WMo2O8 (C2/m)

WMo2O8 was modelled from TaMo2O8 (Cm) by replacing Ta by W.

Structure relaxed by PBEsol in the program VASP. Also run on that structure: the hybrid HSE06 (VASP). Relaxed separately: the machine-learned potential MACE-MPA-0.

Computing times, on virtual CPUs of a shared AMD EPYC server
Method | k-points | One run
PBEsol (VASP) | 6×6×5 | not given
r2SCAN (VASP) | 6×6×5 | not given
v2-sregTM (VASP) | 6×6×5 | not given
HSE06 (VASP) | 6×6×6 | not given
MACE-MPA-0 | n/a | under 1 s on 1 CPU
PBEsol+DMFT (w2dynamics) | 8×8×6 | 16 min on 8 CPUs
One run is the wall time to compute the 11-atom cell from scratch, at fixed geometry with those k-points, plus any analysis of its bands, orbitals and charges, which differs between methods. HSE06 (VASP) takes its exact exchange from every second k-point along each axis. DMFT's k-points and times are for primitive cells, which can have fewer atoms, and one run covers its bands and all the iterations of its loop.

The cell's proportions changed by 23% as it relaxed. The relaxed crystal lies within 0.1 Å of the higher symmetry P-3m1. In a test of crystals so near a higher symmetry, about one in twenty had stopped over 1 meV per atom short of its minimum. HSE06 tends to make a metal's bands too wide and its moments too large, so a GGA is often nearer to measurement. The density of states is a broadened average over interpolated bands, and can be 20% or more from the value at the Fermi level itself.

data_WMo2O8
_symmetry_space_group_name_H-M 'C2/m'
_symmetry_Int_Tables_number 12
_cell_length_a 9.78
_cell_length_b 5.64
_cell_length_c 6.312
_cell_angle_alpha 90
_cell_angle_beta 90.12
_cell_angle_gamma 90
loop_
_atom_site_label
_atom_site_fract_x
_atom_site_fract_y
_atom_site_fract_z
O1 0.3381 0 0.175
O2 0.1673 0 0.5591
O3 0.0815 0.2564 0.1746
Mo1 0.1673 0 0.2875
W1 0 0.5 0

Property | Method and value
Formation energy (eV/atom) | PBEsol gives −2.008
Volume per atom (Å³) | PBEsol gives 15.83, MACE-MPA-0 gives 17.80
Bulk modulus (GPa) | MACE-MPA-0 gives 31
Density of states within 0.4 eV of E_F (states/eV per atom) | PBEsol gives 0.27, HSE06 gives 0.20

It has no band gap in PBEsol, and the states at the Fermi level are mainly W d and Mo d. It has none in HSE06 either. Dynamical mean-field theory (PBEsol+DMFT in w2dynamics; U = 3.7 eV and J = 0.53 eV on Mo d; a static U of 8 eV on O p) describes the paramagnet at 600 K. Such results depend on U and J, and some true Mott insulators stay metals. The paramagnet is a Fermi liquid. It has a mass enhancement of 1.1 and no large unscreened d moment.

At 0 K, MACE-MPA-0 finds no imaginary vibration at the zone centre.